Sc3Ge4 (Cmcm)

The starting structure is a calculated one from the Alexandria database (agm005534003).

Method
We optimised the atoms and lattice with plane-wave r2SCAN in VASP, keeping the symmetry. For comparison we relaxed it with PBEsol (Quantum ESPRESSO) and the machine-learned potential MACE-MPA-0.

Computing times, on virtual CPUs of a shared Intel Xeon server
Method | k-points | One run
r2SCAN (VASP) | 9×9×2 | not given
r2SCAN (GPAW) | 9×9×2 | 57 min on 8 CPUs
PBEsol (Quantum ESPRESSO) | 9×9×2 | not given
MS-B86bl (VASP) | 9×9×2 | not given
MACE-MPA-0 | n/a | under 1 s on 1 CPU
One run is the wall time to compute the 14-atom cell from scratch, at fixed geometry with those k-points, plus any analysis of its bands, orbitals and charges, which differs between methods.

The density of states is a broadened average over interpolated bands, and can be 20% or more from the value at the Fermi level itself.

Structure
The crystal is orthorhombic (Cmcm). Its primitive cell in fractional coordinates:
a, b, c = 5.422, 5.422, 13.66 Å; α, β, γ = 90°, 90°, 138.53°
Sc 0.9443 0.0557 0.25
Sc 0.0557 0.9443 0.75
Sc 0.6653 0.3347 0.0972
Sc 0.3347 0.6653 0.9028
Sc 0.3347 0.6653 0.5972
Sc 0.6653 0.3347 0.4028
Ge 0 0 0
Ge 0 0 0.5
Ge 0.2121 0.7879 0.25
Ge 0.7879 0.2121 0.75
Ge 0.6251 0.3749 0.6086
Ge 0.3749 0.6251 0.3914
Ge 0.3749 0.6251 0.1086
Ge 0.6251 0.3749 0.8914

Stability
At 0 K, MACE-MPA-0 finds it unstable, with imaginary vibration in a supercell of 56 atoms (down to 58i cm⁻¹).

Properties
Property | r2SCAN | PBEsol | MACE-MPA-0
Formation energy (eV/atom) | −0.754 | −0.781 | −0.698
Volume per atom (Å³) | 19.00 | 18.43 | 19.13
Bulk modulus (GPa) | n/a | n/a | 81
Density of states within 0.4 eV of E_F (states/eV per atom) | 0.33 | 0.36 | n/a

It has no band gap in r2SCAN, and the states at the Fermi level are mainly Sc d.